Relaxed structures: FeGe

One point defect at a time was put into FeGe: Ge vacancy (site 1 of 2); Ge vacancy (site 2 of 2). The perfect cell has 36 atoms. Its lattice was held, and the atoms relaxed.

A neutral Ge vacancy (site 1 of 2) in FeGe (P6/mmm), 36-atom cell, spin-polarized, relaxed in PBE (GPAW):
{"group": "P6/mmm", "cell": {"a": 8.607, "c": 8.116}, "sites": [["Fe", "3f", 0, 0.5, 0], ["Fe", "3g", 0, 0.5, 0.5], ["Fe", "6l", 0.1673, 0.3347, 0], ["Fe", "6m", 0.1679, 0.3358, 0.5], ["Ge", "1b", 0, 0, 0.5], ["Ge", "2c", "1/3", "2/3", 0], ["Ge", "2d", "1/3", "2/3", 0.5], ["Ge", "12n", 0, 0.3271, 0.2482]]}

A neutral Ge vacancy (site 2 of 2) in FeGe (P6/mmm), 36-atom cell, spin-polarized, relaxed in PBE (GPAW):
{"group": "P-62m", "cell": {"a": 8.607, "c": 8.116}, "sites": [["Fe", "6i", 0, 0.8349, 0.2529], ["Fe", "12l", 0.1656, 0.6646, 0.249], ["Ge", "1b", 0, 0, 0.5], ["Ge", "2c", "1/3", "2/3", 0], ["Ge", "2d", "1/3", "2/3", 0.5], ["Ge", "3f", 0, 0.6839, 0], ["Ge", "3g", 0, 0.6657, 0.5], ["Ge", "6i", 0, 0.33, 0.2405]]}
